Relaxed structures: Ba3Ti2MnO9

One point defect at a time was put into Ba3Ti2MnO9: Mn-on-Ti antisite; Ti-on-Ba antisite (site 1 of 2); O interstitial. The perfect cell has 45 atoms. Its lattice was held, and the atoms relaxed.

A neutral Mn-on-Ti antisite in Ba3Ti2MnO9 (P-3m1), 45-atom cell, spin-polarized, relaxed in r2SCAN (doubtful: the cells may differ in a second way, such as a distortion that only some of them made, so their differences needn't come from the stated change):
{"group": "R3", "cell": {"a": 9.7, "c": 20.577}, "sites": [["Ba", "3a", 0, 0, 0.1138], ["Ba", "3a", 0, 0, 0.4482], ["Ba", "3a", 0, 0, 0.7788], ["Ba", "9b", 0, 0.6693, 0.557], ["Ba", "9b", 0.0027, 0.336, 0.333], ["Mn", "3a", 0, 0, 0.6158], ["Mn", "9b", 0.0006, 0.3324, 0.8366], ["O", "9b", 0.0001, 0.8406, 0.6635], ["O", "9b", 0.0004, 0.1721, 0.886], ["O", "9b", 0.0005, 0.8353, 0.3319], ["O", "9b", 0.0005, 0.5014, 0.7766], ["O", "9b", 0.1614, 0.4943, 0.8862], ["O", "9b", 0.1624, 0.4956, 0.2191], ["O", "9b", 0.165, 0.1643, 0.9983], ["O", "9b", 0.1663, 0.3334, 0.7771], ["O", "9b", 0.1668, 0.833, 0.4436], ["Ti", "3a", 0, 0, 0.2824], ["Ti", "3a", 0, 0, 0.9488], ["Ti", "9b", 0.002, 0.6685, 0.062]]}

A neutral Mn-on-Ti antisite in Ba3Ti2MnO9 (P-3m1), 45-atom cell, spin-polarized, relaxed in PBEsol (doubtful: the cells may differ in a second way, such as a distortion that only some of them made, so their differences needn't come from the stated change):
{"group": "R3", "cell": {"a": 9.634, "c": 20.435}, "sites": [["Ba", "3a", 0, 0, 0.1131], ["Ba", "3a", 0, 0, 0.448], ["Ba", "3a", 0, 0, 0.7785], ["Ba", "9b", 0.0001, 0.6701, 0.5565], ["Ba", "9b", 0.0027, 0.3359, 0.3329], ["Mn", "3a", 0, 0, 0.6152], ["Mn", "9b", 0.0008, 0.3323, 0.8357], ["O", "9b", 0, 0.498, 0.4444], ["O", "9b", 0.0002, 0.8395, 0.664], ["O", "9b", 0.0005, 0.1715, 0.8865], ["O", "9b", 0.0006, 0.8341, 0.3324], ["O", "9b", 0.0007, 0.5007, 0.7772], ["O", "9b", 0.1628, 0.4956, 0.8868], ["O", "9b", 0.164, 0.4969, 0.2196], ["O", "9b", 0.1656, 0.334, 0.4442], ["O", "9b", 0.1661, 0.1652, 0.9987], ["Ti", "3a", 0, 0, 0.2801], ["Ti", "3a", 0, 0, 0.9471], ["Ti", "9b", 0.0026, 0.6685, 0.0604]]}

A neutral Mn-on-Ti antisite in Ba3Ti2MnO9 (P-3m1), 45-atom cell, spin-polarized, relaxed in r2SCAN+rVV10 (doubtful: the cells may differ in a second way, such as a distortion that only some of them made, so their differences needn't come from the stated change):
{"group": "R3", "cell": {"a": 9.671, "c": 20.516}, "sites": [["Ba", "3a", 0, 0, 0.1119], ["Ba", "3a", 0, 0, 0.4467], ["Ba", "3a", 0, 0, 0.7812], ["Ba", "9b", 0, 0.6694, 0.8901], ["Ba", "9b", 0.0027, 0.3359, 0.6662], ["Mn", "3a", 0, 0, 0.9483], ["Mn", "9b", 0.0006, 0.3324, 0.1694], ["O", "9b", 0.0001, 0.8399, 0.9972], ["O", "9b", 0.0003, 0.1718, 0.2196], ["O", "9b", 0.0004, 0.8348, 0.6655], ["O", "9b", 0.0004, 0.5011, 0.1102], ["O", "9b", 0.1621, 0.495, 0.2199], ["O", "9b", 0.1634, 0.4965, 0.5529], ["O", "9b", 0.1654, 0.1647, 0.3319], ["O", "9b", 0.1655, 0.3334, 0.1108], ["O", "9b", 0.1663, 0.3337, 0.7772], ["Ti", "3a", 0, 0, 0.2813], ["Ti", "3a", 0, 0, 0.6146], ["Ti", "9b", 0.0021, 0.6682, 0.3944]]}

A neutral Ti-on-Ba antisite (site 1 of 2) in Ba3Ti2MnO9 (P-3m1), 45-atom cell, spin-polarized, relaxed in r2SCAN (doubtful: the cell's symmetry or starting geometry may have kept it from a lower structure):
{"group": "R-3", "cell": {"a": 9.7, "c": 20.577}, "sites": [["Ba", "6c", 0, 0, 0.3323], ["Ba", "18f", 0.0005, 0.3323, 0.2217], ["Mn", "3b", 0, 0, 0.5], ["Mn", "6c", 0, 0, 0.165], ["O", "9e", 0, 0.5, 0], ["O", "18f", 0.0005, 0.1592, 0.1075], ["O", "18f", 0.0019, 0.1656, 0.7802], ["O", "18f", 0.0027, 0.8366, 0.5549], ["O", "18f", 0.006, 0.5028, 0.6666], ["Ti", "3a", 0, 0, 0], ["Ti", "18f", 0.0019, 0.3305, 0.0559]]}

A neutral Ti-on-Ba antisite (site 1 of 2) in Ba3Ti2MnO9 (P-3m1), 45-atom cell, spin-polarized, relaxed in PBEsol (doubtful: the cell's symmetry or starting geometry may have kept it from a lower structure):
{"group": "R-3", "cell": {"a": 9.634, "c": 20.435}, "sites": [["Ba", "6c", 0, 0, 0.3324], ["Ba", "18f", 0.0004, 0.3326, 0.2219], ["Mn", "3b", 0, 0, 0.5], ["Mn", "6c", 0, 0, 0.1645], ["O", "9e", 0, 0.5, 0], ["O", "18f", 0.0008, 0.1563, 0.1064], ["O", "18f", 0.0025, 0.1665, 0.7803], ["O", "18f", 0.0034, 0.837, 0.5548], ["O", "18f", 0.0081, 0.5042, 0.6666], ["Ti", "3a", 0, 0, 0], ["Ti", "18f", 0.0011, 0.3312, 0.0563]]}

A neutral Ti-on-Ba antisite (site 1 of 2) in Ba3Ti2MnO9 (P-3m1), 45-atom cell, spin-polarized, relaxed in r2SCAN+rVV10 (doubtful: the cell's symmetry or starting geometry may have kept it from a lower structure):
{"group": "R-3", "cell": {"a": 9.671, "c": 20.516}, "sites": [["Ba", "6c", 0, 0, 0.3324], ["Ba", "18f", 0.0005, 0.3323, 0.2216], ["Mn", "3b", 0, 0, 0.5], ["Mn", "6c", 0, 0, 0.1651], ["O", "9e", 0, 0.5, 0], ["O", "18f", 0.0006, 0.1591, 0.1077], ["O", "18f", 0.0019, 0.1653, 0.7802], ["O", "18f", 0.0027, 0.8369, 0.5548], ["O", "18f", 0.0064, 0.5031, 0.6666], ["Ti", "3a", 0, 0, 0], ["Ti", "18f", 0.0018, 0.3304, 0.0559]]}

A neutral O interstitial in Ba3Ti2MnO9 (P-3m1), 45-atom cell, spin-polarized, relaxed in r2SCAN:
{"group": "P-1", "cell": {"a": 8.855, "b": 8.855, "c": 8.855, "alpha": 66.42, "beta": 66.42, "gamma": 66.42}, "sites": [["Ba", "1g", 0, 0.5, 0.5], ["Ba", "2i", 0.1188, 0.9427, 0.2886], ["Ba", "2i", 0.2289, 0.3854, 0.0572], ["Ba", "2i", 0.3402, 0.8316, 0.8314], ["Ba", "2i", 0.4504, 0.2791, 0.6086], ["Mn", "1d", 0.5, 0, 0], ["Mn", "2i", 0.1703, 0.6693, 0.6643], ["O", "1e", 0.5, 0.5, 0], ["O", "1f", 0.5, 0, 0.5], ["O", "2i", 0.0353, 0.0318, 0.9101], ["O", "2i", 0.0535, 0.2236, 0.3854], ["O", "2i", 0.0541, 0.7177, 0.8929], ["O", "2i", 0.1134, 0.4533, 0.7733], ["O", "2i", 0.1723, 0.656, 0.1706], ["O", "2i", 0.1763, 0.1821, 0.6477], ["O", "2i", 0.2196, 0.8845, 0.5639], ["O", "2i", 0.2751, 0.6133, 0.4513], ["O", "2i", 0.2802, 0.1147, 0.9449], ["O", "2i", 0.3379, 0.3341, 0.3296], ["O", "2i", 0.3807, 0.5591, 0.7218], ["O", "2i", 0.394, 0.053, 0.2152], ["O", "2i", 0.4441, 0.7816, 0.1098], ["Ti", "2i", 0.065, 0.2433, 0.8907], ["Ti", "2i", 0.2752, 0.1163, 0.4498], ["Ti", "2i", 0.3833, 0.5592, 0.2203]]}

A neutral O interstitial in Ba3Ti2MnO9 (P-3m1), 45-atom cell, spin-polarized, relaxed in PBEsol:
46
Lattice="2.781 4.8168 6.8118 -5.562 0 6.8118 2.781 -4.8168 6.8118" pbc="T T T"
Mn 0.02 0.002 3.46
O 1.407 -0.859 4.533
O -1.322 -0.804 4.539
O 0.056 1.53 4.58
O 2.418 0.542 6.671
O 1.387 -2.473 6.816
O -1.36 -2.426 6.837
Ba -5.532 -0.017 6.836
O -2.729 -0.041 6.832
O -1.36 2.391 6.837
Ba -0.04 -0.022 6.863
O 1.371 2.548 6.887
Ti -2.793 1.598 7.933
Ti 0.062 -3.209 7.962
Ti 2.831 1.687 8.164
O 1.456 -4.048 9.149
Ba -2.711 -1.599 9.081
O 0.038 -1.595 9.125
O -4.158 0.763 9.144
O -1.315 0.77 9.135
Ba 0.001 3.208 9.136
Ba 2.787 -1.681 9.218
O 1.416 0.795 9.155
O 2.805 3.262 9.154
Mn 0.03 -0.017 10.243
O -2.746 -3.295 11.331
Ba 0.059 -3.242 11.349
O -1.356 -0.829 11.33
O 4.219 -0.798 11.341
Ba -2.728 1.647 11.27
O -1.396 4.013 11.336
O 1.376 -0.805 11.351
O 0.022 1.56 11.36
Ba 2.771 1.565 11.403
Ti -2.772 -1.72 12.32
Ti -0.002 3.177 12.523
Ti 2.852 -1.632 12.554
O -1.308 -2.588 13.596
Ba 0.102 -0.011 13.621
O 2.791 0.005 13.654
O -1.328 2.439 13.668
O -2.35 -0.587 13.816
O 0.004 -1.566 15.904
O -1.348 0.824 15.95
O 1.382 0.769 15.946
Mn 0.039 -0.036 17.025

A neutral O interstitial in Ba3Ti2MnO9 (P-3m1), 45-atom cell, spin-polarized, relaxed in r2SCAN+rVV10:
46
Lattice="2.7918 4.8355 6.8386 -5.5835 0 6.8386 2.7918 -4.8355 6.8386" pbc="T T T"
Mn 0.016 0.003 3.472
O 1.423 -0.863 4.564
O -1.321 -0.808 4.554
O 0.056 1.535 4.597
O 2.445 0.559 6.7
O 1.386 -2.492 6.851
O -1.366 -2.435 6.863
Ba -5.553 -0.017 6.863
O -2.735 -0.041 6.855
Ba -0.027 -0.02 6.888
O -1.365 2.4 6.863
O 1.368 2.562 6.908
Ti 0.063 -3.22 7.985
Ti -2.804 1.601 7.957
Ti 2.84 1.69 8.206
Ba -2.721 -1.605 9.115
O 1.463 -4.068 9.185
O 0.038 -1.604 9.16
O -4.169 0.764 9.176
O -1.316 0.77 9.171
O 1.423 0.799 9.185
Ba -0.002 3.222 9.173
O 2.82 3.27 9.189
Ba 2.801 -1.689 9.254
Mn 0.03 -0.017 10.283
Ba -2.741 1.654 11.312
O -2.759 -3.305 11.377
Ba 0.062 -3.257 11.393
O -1.363 -0.834 11.38
O 1.377 -0.805 11.394
O 4.23 -0.799 11.389
O 0.022 1.569 11.405
O -1.403 4.033 11.38
Ba 2.781 1.57 11.45
Ti -2.78 -1.724 12.36
Ti 2.864 -1.636 12.609
Ti -0.002 3.185 12.581
O -1.307 -2.598 13.658
Ba 0.088 -0.014 13.677
O 2.796 0.006 13.71
O -1.325 2.458 13.715
O -2.383 -0.596 13.865
O 0.005 -1.57 15.968
O -1.363 0.828 16.001
O 1.382 0.773 16.011
Mn 0.044 -0.038 17.094
